Relaxed structures: HfZr3O

In HfZr3O, a fraction x of the O atoms was replaced by N. Every composition used one cell of 10 atoms with 2 of these sites, and the atoms and the lattice relaxed.

HfZr3O (Pm-3m), relaxed in PBEsol (VASP):
{"group": "Pm-3m", "cell": {"a": 4.485}, "sites": [["Hf", "1a", 0, 0, 0], ["O", "1b", 0.5, 0.5, 0.5], ["Zr", "3c", 0, 0.5, 0.5]]}

HfZr3O (Pm-3m), relaxed in vdW-DF3-opt1 (Quantum ESPRESSO):
{"group": "Pm-3m", "cell": {"a": 4.497}, "sites": [["Hf", "1a", 0, 0, 0], ["O", "1b", 0.5, 0.5, 0.5], ["Zr", "3c", 0, 0.5, 0.5]]}

HfZr3O (Pm-3m), relaxed in SCAN (VASP):
{"group": "Pm-3m", "cell": {"a": 4.517}, "sites": [["Hf", "1a", 0, 0, 0], ["O", "1b", 0.5, 0.5, 0.5], ["Zr", "3c", 0, 0.5, 0.5]]}

HfZr3O (Pm-3m), relaxed in HSE06 (VASP):
{"group": "Pm-3m", "cell": {"a": 4.524}, "sites": [["Hf", "1a", 0, 0, 0], ["O", "1b", 0.5, 0.5, 0.5], ["Zr", "3c", 0, 0.5, 0.5]]}

Hf2Zr6ON (Fm-3m), relaxed in PBEsol (VASP):
{"group": "Fm-3m", "cell": {"a": 8.986}, "sites": [["Hf", "8c", 0.25, 0.25, 0.25], ["N", "4b", 0, 0, 0.5], ["O", "4a", 0, 0, 0], ["Zr", "24e", 0, 0, 0.2514]]}

Hf2Zr6ON (Fm-3m), relaxed in vdW-DF3-opt1 (Quantum ESPRESSO):
{"group": "Fm-3m", "cell": {"a": 9.012}, "sites": [["Hf", "8c", 0.25, 0.25, 0.25], ["N", "4b", 0, 0, 0.5], ["O", "4a", 0, 0, 0], ["Zr", "24e", 0, 0, 0.2513]]}

Hf2Zr6ON (Fm-3m), relaxed in SCAN (VASP):
{"group": "Fm-3m", "cell": {"a": 9.05}, "sites": [["Hf", "8c", 0.25, 0.25, 0.25], ["N", "4b", 0, 0, 0.5], ["O", "4a", 0, 0, 0], ["Zr", "24e", 0, 0, 0.2515]]}

Hf2Zr6ON (Fm-3m), relaxed in HSE06 (VASP):
{"group": "Fm-3m", "cell": {"a": 9.065}, "sites": [["Hf", "8c", 0.25, 0.25, 0.25], ["N", "4b", 0, 0, 0.5], ["O", "4a", 0, 0, 0], ["Zr", "24e", 0, 0, 0.2516]]}

HfZr3N (Pm-3m), relaxed in PBEsol (VASP):
{"group": "Pm-3m", "cell": {"a": 4.501}, "sites": [["Hf", "1a", 0, 0, 0], ["N", "1b", 0.5, 0.5, 0.5], ["Zr", "3c", 0, 0.5, 0.5]]}

HfZr3N (Pm-3m), relaxed in vdW-DF3-opt1 (Quantum ESPRESSO):
{"group": "Pm-3m", "cell": {"a": 4.515}, "sites": [["Hf", "1a", 0, 0, 0], ["N", "1b", 0.5, 0.5, 0.5], ["Zr", "3c", 0, 0.5, 0.5]]}

HfZr3N (Pm-3m), relaxed in HSE06 (VASP):
{"group": "Pm-3m", "cell": {"a": 4.538}, "sites": [["Hf", "1a", 0, 0, 0], ["N", "1b", 0.5, 0.5, 0.5], ["Zr", "3c", 0, 0.5, 0.5]]}
